Relaxed structures: Zn3S2Se

In Zn3S2Se, one S atom in 16 (site 2 of 2) was replaced by N, P or Br. All runs used one cell of 48 atoms, in which the atoms and the lattice relaxed.

N substituting for S (site 2 of 2) in Zn3S2Se (P-4m2), 1 in 16, relaxed in r2SCAN:
48
Lattice="0 7.6797 0 -7.688 0 0 3.844 3.8399 16.3793" pbc="T T T"
Zn -3.825 3.84 0.029
Zn -0.019 3.84 0.029
Zn -3.841 7.68 0.016
Zn -0.003 7.68 0.016
Se -5.766 3.84 1.477
Se -1.922 3.84 1.537
Se -5.766 7.68 1.477
Se -1.922 7.68 1.491
Zn -5.766 1.924 2.987
Zn -1.922 1.888 3.044
Zn -5.766 5.756 2.987
Zn -1.922 5.792 3.044
S -3.869 1.883 4.308
S 0.025 1.883 4.308
S -3.869 5.796 4.308
S 0.025 5.796 4.308
Zn -3.88 3.84 5.598
Zn 0.036 3.84 5.598
Zn -4.128 7.68 5.799
Zn 0.284 7.68 5.799
S -1.922 7.68 6.815
S -5.766 3.84 6.928
S -1.922 3.84 6.872
N -5.766 7.68 6.873
Zn -5.766 6.047 7.967
Zn -5.766 9.313 7.967
Zn -1.922 5.797 8.162
Zn -1.922 9.562 8.162
S -3.88 5.785 9.436
S 0.036 5.785 9.436
S -3.88 9.575 9.436
S 0.036 9.575 9.436
Zn -3.874 3.84 10.708
Zn 0.03 3.84 10.708
Zn -3.84 7.68 10.766
Zn -0.004 7.68 10.766
S -1.922 3.84 12.065
S 1.922 3.84 12.107
S -1.922 7.68 12.121
S 1.922 7.68 12.122
Zn -1.922 5.743 13.409
Zn 1.922 5.757 13.421
Zn -1.922 9.616 13.409
Zn 1.922 9.602 13.421
Se -3.844 5.761 14.918
Se 0 5.761 14.918
Se -3.844 9.599 14.918
Se 0 9.599 14.918

N substituting for S (site 2 of 2) in Zn3S2Se (P-4m2), 1 in 16, relaxed in PBEsol:
48
Lattice="0 7.6318 0 -7.6406 0 0 3.8203 3.8159 16.2879" pbc="T T T"
Zn -3.801 3.816 0.029
Zn -0.019 3.816 0.029
Zn -3.818 7.632 0.016
Zn -0.003 7.632 0.016
Se -5.73 3.816 1.471
Se -1.91 3.816 1.532
Se -5.73 7.632 1.472
Se -1.91 7.632 1.485
Zn -5.73 1.912 2.975
Zn -1.91 1.877 3.031
Zn -5.73 5.719 2.975
Zn -1.91 5.755 3.031
S -3.844 1.869 4.288
S 0.024 1.869 4.288
S -3.844 5.763 4.288
S 0.024 5.763 4.288
Zn -3.857 3.816 5.568
Zn 0.037 3.816 5.568
Zn -4.099 7.632 5.767
Zn 0.279 7.632 5.767
S -1.91 3.816 6.835
N -5.73 7.632 6.836
S -1.91 7.632 6.771
S -5.73 3.816 6.897
Zn -5.73 6.005 7.923
Zn -5.73 9.259 7.923
Zn -1.91 5.762 8.117
Zn -1.91 9.502 8.117
S -3.858 5.747 9.38
S 0.037 5.747 9.38
S -3.858 9.516 9.38
S 0.037 9.516 9.38
Zn -3.849 3.816 10.648
Zn 0.028 3.816 10.648
Zn -3.816 7.632 10.703
Zn -0.005 7.632 10.703
S -1.91 3.816 11.994
S 1.91 3.816 12.036
S 1.91 7.632 12.05
S -1.91 7.632 12.05
Zn -1.91 5.708 13.331
Zn 1.91 5.721 13.342
Zn 1.91 9.542 13.342
Zn -1.91 9.556 13.331
Se -3.82 5.725 14.833
Se 0 5.725 14.833
Se -3.82 9.539 14.833
Se 0 9.539 14.833

P substituting for S (site 2 of 2) in Zn3S2Se (P-4m2), 1 in 16, relaxed in r2SCAN:
48
Lattice="0 7.7275 0 -7.7338 0 0 3.8669 3.8637 16.5435" pbc="T T T"
Zn -7.731 0 0
Zn -3.87 0 0
Se -1.933 3.864 1.449
Se -5.8 3.864 1.468
Se -5.8 7.727 1.479
Se -1.933 7.727 1.469
Zn -1.933 1.942 2.941
Zn -1.933 5.785 2.941
Zn -5.8 1.937 2.967
Zn -5.8 5.79 2.967
S -3.854 1.943 4.263
S -0.013 1.943 4.263
S -3.854 5.784 4.263
S -0.013 5.784 4.263
Zn -3.875 3.864 5.624
Zn 0.008 3.864 5.624
Zn -3.911 7.727 5.612
Zn 0.044 7.727 5.612
S -1.933 3.864 6.943
P -5.8 7.727 6.937
S -1.933 7.727 6.922
S -5.8 3.864 6.96
Zn -1.933 5.805 8.267
Zn 1.933 5.842 8.282
Zn -1.933 9.65 8.267
Zn 1.933 9.613 8.282
S -3.856 5.784 9.619
S -0.011 5.784 9.619
S -3.856 9.671 9.619
S -0.011 9.671 9.619
Zn -3.858 3.864 10.944
Zn -0.009 3.864 10.944
Zn -3.862 7.727 10.921
Zn -0.005 7.727 10.921
S -1.933 3.864 12.286
S 1.933 3.864 12.267
S -1.933 7.727 12.268
S 1.933 7.727 12.258
Zn -1.933 5.8 13.59
Zn 1.933 5.798 13.583
Zn -1.933 9.655 13.59
Zn 1.933 9.657 13.583
Se -3.868 5.794 15.068
Se 0.001 5.794 15.068
Se -3.868 9.661 15.068
Se 0.001 9.661 15.068
Zn -3.862 7.727 16.536
Zn -0.005 7.727 16.536

P substituting for S (site 2 of 2) in Zn3S2Se (P-4m2), 1 in 16, relaxed in PBEsol:
48
Lattice="0 7.681 0 -7.6863 0 0 3.8432 3.8405 16.4466" pbc="T T T"
Zn -7.683 0 0.001
Zn -3.846 0 0.001
Se -1.922 3.841 1.44
Se -5.765 3.841 1.462
Se -5.765 7.681 1.473
Se -1.922 7.681 1.463
Zn -1.922 1.932 2.929
Zn -1.922 5.749 2.929
Zn -5.765 1.925 2.957
Zn -5.765 5.756 2.957
S -3.83 1.932 4.242
S -0.013 1.932 4.242
S -3.83 5.75 4.242
S -0.013 5.75 4.242
Zn -3.852 3.841 5.594
Zn 0.009 3.841 5.594
Zn -3.884 7.681 5.583
Zn 0.041 7.681 5.583
S -5.765 3.841 6.921
S -1.922 3.841 6.903
P -5.765 7.681 6.898
S -1.922 7.681 6.882
Zn -1.922 5.771 8.218
Zn 1.922 5.805 8.23
Zn -1.922 9.591 8.218
Zn 1.922 9.557 8.23
S -3.833 5.749 9.561
S -0.011 5.749 9.561
S -3.833 9.613 9.561
S -0.011 9.613 9.561
Zn -3.833 3.841 10.878
Zn -0.011 3.841 10.878
Zn -3.839 7.681 10.852
Zn -0.005 7.681 10.852
S -1.922 3.841 12.213
S 1.922 3.841 12.192
S -1.922 7.681 12.193
S 1.922 7.681 12.183
Zn -1.922 5.766 13.506
Zn 1.922 5.764 13.498
Zn -1.922 9.596 13.506
Zn 1.922 9.598 13.498
Se -3.844 5.759 14.979
Se 0.001 5.759 14.979
Se -3.844 9.603 14.979
Se 0.001 9.603 14.979
Zn -3.837 7.681 16.439
Zn -0.006 7.681 16.439

Br substituting for S (site 2 of 2) in Zn3S2Se (P-4m2), 1 in 16, relaxed in r2SCAN:
48
Lattice="0 7.8144 0 -7.8137 0 0 3.9069 3.9072 16.5203" pbc="T T T"
Se -5.86 3.907 1.448
Se -1.953 3.907 1.435
Se -5.86 7.814 1.462
Se -1.953 7.814 1.453
Zn -5.86 1.959 2.911
Zn -1.953 1.965 2.894
Zn -1.953 5.849 2.894
Zn -5.86 5.855 2.911
S -3.901 1.978 4.242
S -0.005 1.978 4.242
S -3.901 5.837 4.242
S -0.005 5.837 4.242
Zn -3.659 7.814 5.402
Zn -0.248 7.814 5.402
Zn -3.886 3.907 5.592
Zn -0.021 3.907 5.592
S -5.86 3.907 6.908
S -1.953 3.907 6.935
Br -5.86 7.814 6.929
S -1.953 7.814 6.972
Zn -1.953 1.978 8.278
Zn -1.953 5.836 8.278
Zn 1.953 2.183 8.454
Zn 1.953 5.632 8.454
S -3.886 5.855 9.625
S -0.021 5.855 9.625
S -3.886 9.773 9.625
S -0.021 9.773 9.625
Zn -3.894 3.907 10.975
Zn -0.013 3.907 10.975
Zn -3.906 7.814 10.956
Zn -0.001 7.814 10.956
S -1.953 3.907 12.279
S 1.953 3.907 12.261
S -1.953 7.814 12.262
S 1.953 7.814 12.256
Zn -1.953 5.867 13.59
Zn 1.953 5.861 13.583
Zn -1.953 9.762 13.59
Zn 1.953 9.768 13.583
Se -3.908 5.86 15.045
Se 0.001 5.86 15.045
Se -3.908 9.769 15.045
Se 0.001 9.769 15.045
Zn -3.905 3.907 16.506
Zn -0.001 3.907 16.506
Zn -3.902 7.814 16.497
Zn -0.005 7.814 16.497

Br substituting for S (site 2 of 2) in Zn3S2Se (P-4m2), 1 in 16, relaxed in PBEsol:
48
Lattice="0 7.766 0 -7.7658 0 0 3.8829 3.883 16.4181" pbc="T T T"
Se -5.824 3.883 1.443
Se -1.941 3.883 1.426
Se -1.941 7.766 1.448
Se -5.824 7.766 1.451
Zn -5.824 1.943 2.897
Zn -1.941 1.955 2.882
Zn -5.824 5.822 2.897
Zn -1.941 5.811 2.882
S -3.878 1.966 4.218
S -0.005 1.966 4.218
S -3.878 5.8 4.218
S -0.005 5.8 4.218
Zn -3.652 7.766 5.382
Zn -0.23 7.766 5.382
Zn -3.86 3.883 5.561
Zn -0.023 3.883 5.561
S -5.824 3.883 6.863
S -1.941 3.883 6.894
Br -5.824 7.766 6.889
S -1.941 7.766 6.93
Zn -1.941 1.966 8.226
Zn -1.941 5.8 8.226
Zn 1.941 2.16 8.394
Zn 1.941 5.606 8.394
S -3.861 5.82 9.566
S -0.022 5.82 9.566
S -3.861 9.712 9.566
S -0.022 9.712 9.566
Zn -3.87 3.883 10.903
Zn -0.013 3.883 10.903
Zn -3.883 7.766 10.888
Zn 0 7.766 10.888
S -1.941 3.883 12.202
S 1.941 3.883 12.18
S -1.941 7.766 12.183
S 1.941 7.766 12.179
Zn -1.941 5.83 13.501
Zn 1.941 5.824 13.494
Zn -1.941 9.702 13.501
Zn 1.941 9.708 13.494
Se -3.884 5.823 14.95
Se 0.001 5.823 14.95
Se -3.884 9.709 14.95
Se 0.001 9.709 14.95
Zn -3.884 3.883 16.404
Zn 0.001 3.883 16.404
Zn -3.877 7.766 16.395
Zn -0.006 7.766 16.395
